V4Ni2B (Fd-3m)

The starting structure is that of W4Ni2C (Fd-3m), with W replaced by V, and C replaced by B.

Method
VASP relaxed the atoms and the lattice in PBE, with PBE PAW potentials (B, V_pv, Ni_pv), a 520 eV cutoff, Gaussian smearing of 0.1 eV and 4×4×4 k-points along the computed cell's own vectors. The spins are collinear and spin–orbit coupling is left out, so no moment has an orbital part. An atom's moment is the part within a sphere round it, so the atoms' moments needn't add up to the cell's.

Computing times, on virtual CPUs of a shared Intel Xeon server
Method | k-points | Work | Runs | Total CPU time
PBE (VASP) | 4×4×4 | 1 cell of 28 atoms, relaxed | 2 | 1.9 h
A total includes any relaxation, mostly from another method's geometry, and further runs for band edges, spin states, other properties or references, whose cells and meshes can differ.

The PBE formation energy is against the pure elements, each relaxed by the same method, and has no fitted corrections. In a test on known compounds, such values lay typically 0.05 eV per atom from measured enthalpies, and over 0.18 in one case of ten. It doesn't show whether the crystal is stable against other compounds.

Structure
The crystal is cubic (Fd-3m). Its 28-atom cell in extended XYZ format, in Å:
28
Lattice="0 5.51 5.51 5.51 0 5.51 5.51 5.51 0" pbc="T T T"
B 1.377 1.377 1.377
B 4.132 4.132 1.377
B 1.377 4.132 4.132
B 4.132 1.377 4.132
V 0.687 2.755 2.755
V 4.823 2.755 2.755
V 2.755 0.687 2.755
V 2.755 2.755 0.687
V 2.755 4.823 2.755
V 2.755 2.755 4.823
V 5.51 2.068 5.51
V 5.51 8.951 5.51
V 2.068 5.51 5.51
V 5.51 5.51 2.068
V 8.951 5.51 5.51
V 5.51 5.51 8.951
V 6.887 6.887 6.887
V 4.132 4.132 6.887
V 6.887 4.132 4.132
V 4.132 6.887 4.132
Ni 9.184 9.184 9.184
Ni 7.346 7.346 9.184
Ni 9.184 7.346 7.346
Ni 7.346 9.184 7.346
Ni 4.591 4.591 4.591
Ni 6.429 6.429 4.591
Ni 6.429 4.591 6.429
Ni 4.591 6.429 6.429

Spin moments in μB, in the same order of atoms:
PBE: −0.01 −0.01 −0.01 −0.01 0.17 0.17 0.17 0.17 0.17 0.17 0.17 0.17 0.17 0.17 0.17 0.17 0.05 0.05 0.05 0.05 0.08 0.08 0.08 0.08 0.08 0.08 0.08 0.08

Results
Property | Method and value
Net spin moment of the 28-atom cell | PBE gives 3.18 μB
Formation energy | PBE gives −0.177 eV/atom
Volume | PBE gives 11.95 Å³ per atom

In PBE the state given has parallel spins, and no gap or one of under 0.1 eV. Its spins started with sizes of 2.5 μB on V and 1.5 μB on Ni. The crystal was relaxed from a start with parallel spins. No other order was tried, so the true one is left open. The relaxation kept the symmetry of the atoms and their starting spins. Any distortions of under 0.02 Å were then averaged out.